Crystal record: ZrGeO4 (Pmc21)

This crystal was modelled from ZrTiO4 (Pmc21; itself made from ZrO2 by substitution) by replacing Ti by Ge.

Method
PBE: plane-wave DFT (VASP), gave the structure
MACE-MPA-0: machine-learned potential, relaxed for itself

Computing times, on virtual CPUs of a shared server
Method | k-points | One run
PBE (VASP) | 9×6×4 | 4.5 min on 1 CPU
MACE-MPA-0 | n/a | under 1 s on 1 CPU
One run is the wall time to compute the 12-atom cell from scratch, at fixed geometry with those k-points, plus any analysis of its bands, orbitals and charges, which differs between methods.

Properties
Property | Method and value
Band gap (eV) | PBE gives 2.10
Formation energy (eV/atom) | PBE gives −2.371, MACE-MPA-0 gives −2.511
Volume per atom (Å³) | PBE gives 11.86, MACE-MPA-0 gives 12.09
Bulk modulus (GPa) | MACE-MPA-0 gives 112
Harmonic-mean electron mass (m_e) | PBE gives 0.470
Harmonic-mean hole mass (m_e) | PBE gives 3.06

In PBE the gap is indirect; the valence edge is mainly O p; the conduction edge is mainly Ge s, Zr d and O p. The force field rigid-ion Morse disagrees on the bulk modulus, giving 183 GPa.

Experiment
A sample of this composition has been made, with a cell that fits I41/amd (Hirano et al., 2002).

Stability
At 0 K, MACE-MPA-0 finds no imaginary vibration in a supercell of 48 atoms.

Structure
The crystal is orthorhombic (Pmc21). Its primitive cell in extended XYZ format, in Å:
12
Lattice="3.1737 0 0 0 5.2355 0 0 0 8.5672" pbc="T T T"
O 0 4.439 0.613
O 1.587 5.102 2.729
O 1.587 0.134 7.012
O 0 0.796 4.897
O 1.587 2.287 3.464
O 0 1.964 1.473
O 0 3.271 5.757
O 1.587 2.948 7.747
Ge 0 4.208 7.354
Ge 0 1.027 3.07
Zr 1.587 1.878 5.785
Zr 1.587 3.357 1.502

Zr has 7 O at 2.11 to 2.36 Å; Ge has 6 O at 1.84 to 2.06 Å.